Relaxed structures: HfV2

In HfV2, every Hf atom was replaced by Zr or Ta. Each began in the structure of HfV2, and the atoms and the lattice relaxed within its symmetry.

TaV2 (Fd-3m), held on the lattice of HfV2, relaxed in PBEsol (GPAW):
{"group": "Fd-3m", "origin": 2, "cell": {"a": 7.236}, "sites": [["Ta", "8b", 0.125, 0.125, 0.625], ["V", "16c", 0, 0, 0]]}
